Relaxed structures: Mg2ZrRh4Ge

In Mg2ZrRh4Ge, every Rh atom was replaced by Cu, Pt or Au. Each began in the structure of Mg2ZrRh4Ge, and the atoms and the lattice relaxed within its symmetry.

Mg2ZrRh4Ge (P4/mmm), relaxed in rVV10 (VASP):
{"group": "P4/mmm", "cell": {"a": 4.382, "c": 6.523}, "sites": [["Ge", "1c", 0.5, 0.5, 0], ["Mg", "1a", 0, 0, 0], ["Mg", "1d", 0.5, 0.5, 0.5], ["Rh", "4i", 0, 0.5, 0.2367], ["Zr", "1b", 0, 0, 0.5]]}

Mg2ZrRh4Ge (P4/mmm), relaxed in OFR2 (VASP):
{"group": "P4/mmm", "cell": {"a": 4.301, "c": 6.401}, "sites": [["Ge", "1c", 0.5, 0.5, 0], ["Mg", "1a", 0, 0, 0], ["Mg", "1d", 0.5, 0.5, 0.5], ["Rh", "4i", 0, 0.5, 0.2356], ["Zr", "1b", 0, 0, 0.5]]}

Mg2ZrRh4Ge (P4/mmm), relaxed in r2SCAN+SOC (our DFT code):
{"group": "P4/mmm", "cell": {"a": 4.32, "c": 6.418}, "sites": [["Ge", "1c", 0.5, 0.5, 0], ["Mg", "1a", 0, 0, 0], ["Mg", "1d", 0.5, 0.5, 0.5], ["Rh", "4i", 0, 0.5, 0.2356], ["Zr", "1b", 0, 0, 0.5]]}

Mg2ZrRh4Ge (P4/mmm), relaxed in LDA (SIESTA):
{"group": "P4/mmm", "cell": {"a": 4.284, "c": 6.333}, "sites": [["Ge", "1c", 0.5, 0.5, 0], ["Mg", "1a", 0, 0, 0], ["Mg", "1d", 0.5, 0.5, 0.5], ["Rh", "4i", 0, 0.5, 0.2367], ["Zr", "1b", 0, 0, 0.5]]}

Mg2ZrCu4Ge (P4/mmm), unstable to distortion according to a learned potential, relaxed in rVV10 (VASP):
{"group": "P4/mmm", "cell": {"a": 4.287, "c": 6.984}, "sites": [["Cu", "4i", 0, 0.5, 0.2429], ["Ge", "1c", 0.5, 0.5, 0], ["Mg", "1a", 0, 0, 0], ["Mg", "1d", 0.5, 0.5, 0.5], ["Zr", "1b", 0, 0, 0.5]]}

Mg2ZrCu4Ge (P4/mmm), unstable to distortion according to a learned potential, relaxed in OFR2 (VASP):
{"group": "P4/mmm", "cell": {"a": 4.186, "c": 6.876}, "sites": [["Cu", "4i", 0, 0.5, 0.2389], ["Ge", "1c", 0.5, 0.5, 0], ["Mg", "1a", 0, 0, 0], ["Mg", "1d", 0.5, 0.5, 0.5], ["Zr", "1b", 0, 0, 0.5]]}

Mg2ZrCu4Ge (P4/mmm), unstable to distortion according to a learned potential, relaxed in r2SCAN+SOC (our DFT code):
{"group": "P4/mmm", "cell": {"a": 4.202, "c": 6.922}, "sites": [["Cu", "4i", 0, 0.5, 0.2381], ["Ge", "1c", 0.5, 0.5, 0], ["Mg", "1a", 0, 0, 0], ["Mg", "1d", 0.5, 0.5, 0.5], ["Zr", "1b", 0, 0, 0.5]]}

Mg2ZrPt4Ge (P4/mmm), unstable to distortion according to a learned potential, relaxed in PBEsol (our DFT code):
{"group": "P4/mmm", "cell": {"a": 4.245, "c": 7.114}, "sites": [["Ge", "1c", 0.5, 0.5, 0], ["Mg", "1a", 0, 0, 0], ["Mg", "1d", 0.5, 0.5, 0.5], ["Pt", "4i", 0, 0.5, 0.2408], ["Zr", "1b", 0, 0, 0.5]]}

Mg2ZrPt4Ge (P4/mmm), unstable to distortion according to a learned potential, relaxed in rVV10 (VASP):
{"group": "P4/mmm", "cell": {"a": 4.482, "c": 6.898}, "sites": [["Ge", "1c", 0.5, 0.5, 0], ["Mg", "1a", 0, 0, 0], ["Mg", "1d", 0.5, 0.5, 0.5], ["Pt", "4i", 0, 0.5, 0.2439], ["Zr", "1b", 0, 0, 0.5]]}

Mg2ZrPt4Ge (P4/mmm), unstable to distortion according to a learned potential, relaxed in OFR2 (VASP):
{"group": "P4/mmm", "cell": {"a": 4.255, "c": 7.086}, "sites": [["Ge", "1c", 0.5, 0.5, 0], ["Mg", "1a", 0, 0, 0], ["Mg", "1d", 0.5, 0.5, 0.5], ["Pt", "4i", 0, 0.5, 0.2406], ["Zr", "1b", 0, 0, 0.5]]}

Mg2ZrPt4Ge (P4/mmm), unstable to distortion according to a learned potential, relaxed in r2SCAN+SOC (our DFT code):
{"group": "P4/mmm", "cell": {"a": 4.259, "c": 7.148}, "sites": [["Ge", "1c", 0.5, 0.5, 0], ["Mg", "1a", 0, 0, 0], ["Mg", "1d", 0.5, 0.5, 0.5], ["Pt", "4i", 0, 0.5, 0.2396], ["Zr", "1b", 0, 0, 0.5]]}

Mg2ZrPt4Ge (P4/mmm), unstable to distortion according to a learned potential, relaxed in HSE06 (our DFT code):
{"group": "P4/mmm", "cell": {"a": 4.198, "c": 7.31}, "sites": [["Ge", "1c", 0.5, 0.5, 0], ["Mg", "1a", 0, 0, 0], ["Mg", "1d", 0.5, 0.5, 0.5], ["Pt", "4i", 0, 0.5, 0.2424], ["Zr", "1b", 0, 0, 0.5]]}

Mg2ZrAu4Ge (P4/mmm), relaxed in PBEsol (our DFT code):
{"group": "P4/mmm", "cell": {"a": 4.482, "c": 7.162}, "sites": [["Au", "4i", 0, 0.5, 0.2519], ["Ge", "1c", 0.5, 0.5, 0], ["Mg", "1a", 0, 0, 0], ["Mg", "1d", 0.5, 0.5, 0.5], ["Zr", "1b", 0, 0, 0.5]]}

Mg2ZrAu4Ge (P4/mmm), relaxed in rVV10 (VASP):
{"group": "P4/mmm", "cell": {"a": 4.629, "c": 7.249}, "sites": [["Au", "4i", 0, 0.5, 0.2565], ["Ge", "1c", 0.5, 0.5, 0], ["Mg", "1a", 0, 0, 0], ["Mg", "1d", 0.5, 0.5, 0.5], ["Zr", "1b", 0, 0, 0.5]]}

Mg2ZrAu4Ge (P4/mmm), relaxed in OFR2 (VASP):
{"group": "P4/mmm", "cell": {"a": 4.476, "c": 7.17}, "sites": [["Au", "4i", 0, 0.5, 0.2525], ["Ge", "1c", 0.5, 0.5, 0], ["Mg", "1a", 0, 0, 0], ["Mg", "1d", 0.5, 0.5, 0.5], ["Zr", "1b", 0, 0, 0.5]]}

Mg2ZrAu4Ge (P4/mmm), relaxed in r2SCAN+SOC (our DFT code):
{"group": "P4/mmm", "cell": {"a": 4.494, "c": 7.216}, "sites": [["Au", "4i", 0, 0.5, 0.2527], ["Ge", "1c", 0.5, 0.5, 0], ["Mg", "1a", 0, 0, 0], ["Mg", "1d", 0.5, 0.5, 0.5], ["Zr", "1b", 0, 0, 0.5]]}

Mg2ZrAu4Ge (P4/mmm), relaxed in HSE06 (our DFT code):
{"group": "P4/mmm", "cell": {"a": 4.518, "c": 7.226}, "sites": [["Au", "4i", 0, 0.5, 0.2539], ["Ge", "1c", 0.5, 0.5, 0], ["Mg", "1a", 0, 0, 0], ["Mg", "1d", 0.5, 0.5, 0.5], ["Zr", "1b", 0, 0, 0.5]]}

Mg2ZrAu4Ge (P4/mmm), relaxed in LDA (SIESTA):
{"group": "P4/mmm", "cell": {"a": 4.45, "c": 7.007}, "sites": [["Au", "4i", 0, 0.5, 0.2512], ["Ge", "1c", 0.5, 0.5, 0], ["Mg", "1a", 0, 0, 0], ["Mg", "1d", 0.5, 0.5, 0.5], ["Zr", "1b", 0, 0, 0.5]]}

Mg2ZrAu4Ge (P4/mmm), held on the lattice of Mg2ZrRh4Ge, relaxed in r2SCAN (our DFT code):
{"group": "P4/mmm", "cell": {"a": 4.321, "c": 6.414}, "sites": [["Au", "4i", 0, 0.5, 0.24], ["Ge", "1c", 0.5, 0.5, 0], ["Mg", "1a", 0, 0, 0], ["Mg", "1d", 0.5, 0.5, 0.5], ["Zr", "1b", 0, 0, 0.5]]}

Mg2ZrAu4Ge (P4/mmm), held on the lattice of Mg2ZrRh4Ge, relaxed in PBEsol (our DFT code):
{"group": "P4/mmm", "cell": {"a": 4.3, "c": 6.389}, "sites": [["Au", "4i", 0, 0.5, 0.2404], ["Ge", "1c", 0.5, 0.5, 0], ["Mg", "1a", 0, 0, 0], ["Mg", "1d", 0.5, 0.5, 0.5], ["Zr", "1b", 0, 0, 0.5]]}

Mg2ZrAu4Ge (P4/mmm), held on the lattice of Mg2ZrRh4Ge, relaxed in rVV10 (VASP):
{"group": "P4/mmm", "cell": {"a": 4.382, "c": 6.523}, "sites": [["Au", "4i", 0, 0.5, 0.2434], ["Ge", "1c", 0.5, 0.5, 0], ["Mg", "1a", 0, 0, 0], ["Mg", "1d", 0.5, 0.5, 0.5], ["Zr", "1b", 0, 0, 0.5]]}

Mg2ZrAu4Ge (P4/mmm), held on the lattice of Mg2ZrRh4Ge, relaxed in OFR2 (VASP):
{"group": "P4/mmm", "cell": {"a": 4.301, "c": 6.401}, "sites": [["Au", "4i", 0, 0.5, 0.2407], ["Ge", "1c", 0.5, 0.5, 0], ["Mg", "1a", 0, 0, 0], ["Mg", "1d", 0.5, 0.5, 0.5], ["Zr", "1b", 0, 0, 0.5]]}

Mg2ZrAu4Ge (P4/mmm), held on the lattice of Mg2ZrRh4Ge, relaxed in r2SCAN+SOC (our DFT code):
{"group": "P4/mmm", "cell": {"a": 4.32, "c": 6.418}, "sites": [["Au", "4i", 0, 0.5, 0.2395], ["Ge", "1c", 0.5, 0.5, 0], ["Mg", "1a", 0, 0, 0], ["Mg", "1d", 0.5, 0.5, 0.5], ["Zr", "1b", 0, 0, 0.5]]}

Mg2ZrAu4Ge (P4/mmm), held on the lattice of Mg2ZrRh4Ge, relaxed in HSE06 (our DFT code):
{"group": "P4/mmm", "cell": {"a": 4.31, "c": 6.377}, "sites": [["Au", "4i", 0, 0.5, 0.2403], ["Ge", "1c", 0.5, 0.5, 0], ["Mg", "1a", 0, 0, 0], ["Mg", "1d", 0.5, 0.5, 0.5], ["Zr", "1b", 0, 0, 0.5]]}
